AgIn12Bi6 (R-3)

The starting structure is a calculated one from the Alexandria database (agm006109399).

Method
Structure relaxed by PBEsol in our DFT code. Also run on that structure: the hybrid HSE06 (our DFT code). Relaxed separately: the machine-learned potential SevenNet-0.

Computing times, on virtual CPUs of a shared AMD EPYC server
Method | k-points | One run
PBEsol (our DFT code) | 4×4×4 | 96 s on 1 CPU
r2SCAN (GPAW) | 4×4×4 | not given
HSE06 (our DFT code) | 4×4×4 | 4 min on 12 CPUs
SevenNet-0 | n/a | under 1 s on 1 CPU
One run is the wall time to compute the 19-atom cell from scratch, at fixed geometry with those k-points, plus any analysis of its bands, orbitals and charges, which differs between methods.

HSE06 tends to make a metal's bands too wide and its moments too large, so a GGA is often nearer to measurement. The density of states is a broadened average over interpolated bands, and can be 20% or more from the value at the Fermi level itself.

Structure
{"space_group": "R-3 (No. 148, hexagonal axes)", "abc_angstrom": [11.54, 11.54, 13.767], "angles": [90, 90, 120], "sites": [["Ag", "3a", 0, 0, 0], ["In", "18f", 0.1857, 0.1327, 0.2029], ["In", "18f", 0.1265, 0.2024, 0.4058], ["Bi", "18f", 0.0764, 0.2844, 0.0629]]}

Properties
Property | Method and value
Formation energy (eV/atom) | PBEsol gives 0.061, SevenNet-0 gives 0.024
Volume per atom (Å³) | PBEsol gives 27.86, SevenNet-0 gives 29.70
Bulk modulus (GPa) | SevenNet-0 gives 33
Density of states within 0.4 eV of E_F (states/eV per atom) | PBEsol gives 0.50, HSE06 gives 0.43
Highest phonon at Γ (cm⁻¹) | PBEsol gives 111, SevenNet-0 gives 92

It has no band gap in PBEsol, and the states at the Fermi level are mainly In p and Bi p. It has none in HSE06 either. r2SCAN in our DFT code has no result, as it relaxes the crystal to another structure.

Stability
At 0 K, PBEsol finds almost no stiffness against one strain. In PBEsol it is unstable against its elements.